Relaxed structures: Ga2AlPAs2

One point defect at a time was put into Ga2AlPAs2: Ga vacancy (site 2 of 4); Ga interstitial. The perfect cell has 24 atoms. Its lattice was held, and the atoms relaxed.

A neutral Ga vacancy (site 2 of 4) in Ga2AlPAs2 (Pm), 24-atom cell, relaxed in PBEsol (VASP):
23
Lattice="-6.8469 3.961 -0.0072 6.8469 3.961 0.0072 -0.0102 3.961 -9.6923" pbc="T T T"
Al 3.436 5.942 -9.654
Ga -0.017 3.95 -9.62
Ga -0.017 7.934 -9.62
As -0.108 3.796 -7.165
As -3.431 5.942 -7.239
As 3.589 5.942 -7.171
As -0.108 8.087 -7.165
Ga 2.258 3.987 -6.414
Ga -1.116 5.942 -6.429
Ga 2.258 7.896 -6.414
P 5.702 5.942 -4.155
P -1.151 5.942 -4.057
P 2.282 3.958 -4.036
P 2.282 7.926 -4.036
Ga -2.261 3.926 -3.358
Ga -2.261 7.957 -3.358
Al -5.742 5.942 -3.331
Al 1.134 5.942 -3.311
As -2.268 3.957 -0.862
As 4.579 3.965 -0.854
As 1.128 1.981 -0.804
As 1.129 5.942 -0.84
Al 3.423 5.942 -0.002

A neutral Ga interstitial in Ga2AlPAs2 (Pm), 24-atom cell, relaxed in PBEsol (VASP):
25
Lattice="-6.8469 3.961 -0.0072 6.8469 3.961 0.0072 -0.0102 3.961 -9.6923" pbc="T T T"
Ga -0.013 7.933 -9.677
Al 3.368 9.903 -9.669
Ga -0.013 11.872 -9.677
Al 3.399 5.942 -9.527
As -0.011 3.982 -7.246
As -3.459 5.942 -7.232
As -0.011 7.901 -7.246
As 3.402 5.942 -7.124
Ga -1.119 9.903 -6.49
Ga 2.245 3.944 -6.367
Ga -1.178 5.942 -6.412
Ga 2.245 7.939 -6.367
P -1.136 5.942 -4.058
P 5.782 5.942 -4.145
P 2.257 3.986 -4.025
P 2.257 7.897 -4.025
Ga -2.225 3.832 -3.398
Ga 4.621 4.09 -3.39
Al -5.739 5.942 -3.308
Al 1.112 5.942 -3.318
Ga -3.33 5.942 -2.422
As 1.118 5.942 -0.859
As 1.116 1.981 -0.801
As -2.277 3.934 -0.824
As 4.57 3.988 -0.817
